Relaxed structures: Sc3GaInN5

In Sc3GaInN5, every Sc atom was replaced by Al, Y or Lu. Each began in the structure of Sc3GaInN5, and the atoms and the lattice relaxed within its symmetry.

Sc3GaInN5 (Imm2), relaxed in vdW-DF3-opt2 (Quantum ESPRESSO):
{"group": "Imm2", "cell": {"a": 3.167, "b": 4.525, "c": 15.77}, "sites": [["Ga", "2a", 0, 0, 0.202], ["In", "2a", 0, 0, 0], ["N", "2b", 0, 0.5, 0.1992], ["N", "2b", 0, 0.5, 0.3938], ["N", "2b", 0, 0.5, 0.6105], ["N", "2b", 0, 0.5, 0.7985], ["N", "2b", 0, 0.5, 0.9997], ["Sc", "2a", 0, 0, 0.3972], ["Sc", "2a", 0, 0, 0.6025], ["Sc", "2a", 0, 0, 0.7965]]}

Al3GaInN5 (Imm2), unstable to distortion according to a learned potential, relaxed in r2SCAN (our DFT code):
{"group": "Imm2", "cell": {"a": 2.964, "b": 4.262, "c": 14.946}, "sites": [["Al", "2a", 0, 0, 0.3945], ["Al", "2a", 0, 0, 0.6054], ["Al", "2a", 0, 0, 0.7974], ["Ga", "2a", 0, 0, 0.2034], ["In", "2a", 0, 0, 0.9986], ["N", "2b", 0, 0.5, 0.0005], ["N", "2b", 0, 0.5, 0.1994], ["N", "2b", 0, 0.5, 0.386], ["N", "2b", 0, 0.5, 0.6106], ["N", "2b", 0, 0.5, 0.8043]]}

Al3GaInN5 (Imm2), unstable to distortion according to a learned potential, relaxed in PBEsol (our DFT code):
{"group": "Imm2", "cell": {"a": 2.967, "b": 4.261, "c": 14.957}, "sites": [["Al", "2a", 0, 0, 0.3949], ["Al", "2a", 0, 0, 0.6051], ["Al", "2a", 0, 0, 0.7971], ["Ga", "2a", 0, 0, 0.2036], ["In", "2a", 0, 0, 0.9985], ["N", "2b", 0, 0.5, 0.0005], ["N", "2b", 0, 0.5, 0.1994], ["N", "2b", 0, 0.5, 0.386], ["N", "2b", 0, 0.5, 0.6106], ["N", "2b", 0, 0.5, 0.8042]]}

Y3GaInN5 (Imm2), unstable to distortion according to a learned potential, relaxed in PBEsol (our DFT code):
{"group": "Imm2", "cell": {"a": 3.334, "b": 4.779, "c": 16.552}, "sites": [["Ga", "2a", 0, 0, 0.2005], ["In", "2a", 0, 0, 0], ["N", "2b", 0, 0.5, 0.1999], ["N", "2b", 0, 0.5, 0.4008], ["N", "2b", 0, 0.5, 0.6112], ["N", "2b", 0, 0.5, 0.7939], ["N", "2b", 0, 0.5, 0.9989], ["Y", "2a", 0, 0, 0.3982], ["Y", "2a", 0, 0, 0.6011], ["Y", "2a", 0, 0, 0.7955]]}

Y3GaInN5 (Imm2), unstable to distortion according to a learned potential, relaxed in vdW-DF3-opt2 (Quantum ESPRESSO):
{"group": "Imm2", "cell": {"a": 3.357, "b": 4.807, "c": 16.664}, "sites": [["Ga", "2a", 0, 0, 0.2005], ["In", "2a", 0, 0, 0.9997], ["N", "2b", 0, 0.5, 0.1999], ["N", "2b", 0, 0.5, 0.4007], ["N", "2b", 0, 0.5, 0.6111], ["N", "2b", 0, 0.5, 0.7944], ["N", "2b", 0, 0.5, 0.9989], ["Y", "2a", 0, 0, 0.3983], ["Y", "2a", 0, 0, 0.6011], ["Y", "2a", 0, 0, 0.7954]]}

Lu3GaInN5 (Imm2), relaxed in r2SCAN (our DFT code):
{"group": "Imm2", "cell": {"a": 3.277, "b": 4.696, "c": 16.32}, "sites": [["Ga", "2a", 0, 0, 0.2009], ["In", "2a", 0, 0, 0.0007], ["Lu", "2a", 0, 0, 0.3984], ["Lu", "2a", 0, 0, 0.6018], ["Lu", "2a", 0, 0, 0.7959], ["N", "2b", 0, 0.5, 0.1997], ["N", "2b", 0, 0.5, 0.3992], ["N", "2b", 0, 0.5, 0.61], ["N", "2b", 0, 0.5, 0.7942], ["N", "2b", 0, 0.5, 0.9991]]}

Lu3GaInN5 (Imm2), relaxed in PBEsol (our DFT code):
{"group": "Imm2", "cell": {"a": 3.266, "b": 4.676, "c": 16.243}, "sites": [["Ga", "2a", 0, 0, 0.2012], ["In", "2a", 0, 0, 0.0005], ["Lu", "2a", 0, 0, 0.3981], ["Lu", "2a", 0, 0, 0.6015], ["Lu", "2a", 0, 0, 0.796], ["N", "2b", 0, 0.5, 0.1996], ["N", "2b", 0, 0.5, 0.3984], ["N", "2b", 0, 0.5, 0.6106], ["N", "2b", 0, 0.5, 0.7951], ["N", "2b", 0, 0.5, 0.9992]]}

Al3GaInN5 (Imm2), held on the lattice of Sc3GaInN5, relaxed in r2SCAN (our DFT code):
{"group": "Imm2", "cell": {"a": 3.163, "b": 4.525, "c": 15.769}, "sites": [["Al", "2a", 0, 0, 0.3819], ["Al", "2a", 0, 0, 0.6013], ["Al", "2a", 0, 0, 0.7955], ["Ga", "2a", 0, 0, 0.1939], ["In", "2a", 0, 0, 0.9957], ["N", "2b", 0, 0.5, 0.016], ["N", "2b", 0, 0.5, 0.2057], ["N", "2b", 0, 0.5, 0.3879], ["N", "2b", 0, 0.5, 0.6131], ["N", "2b", 0, 0.5, 0.8091]]}

Al3GaInN5 (Imm2), held on the lattice of Sc3GaInN5, relaxed in PBEsol (our DFT code):
{"group": "Imm2", "cell": {"a": 3.151, "b": 4.505, "c": 15.69}, "sites": [["Al", "2a", 0, 0, 0.3871], ["Al", "2a", 0, 0, 0.6029], ["Al", "2a", 0, 0, 0.7965], ["Ga", "2a", 0, 0, 0.1973], ["In", "2a", 0, 0, 0.9966], ["N", "2b", 0, 0.5, 0.0099], ["N", "2b", 0, 0.5, 0.2027], ["N", "2b", 0, 0.5, 0.3871], ["N", "2b", 0, 0.5, 0.6123], ["N", "2b", 0, 0.5, 0.8076]]}
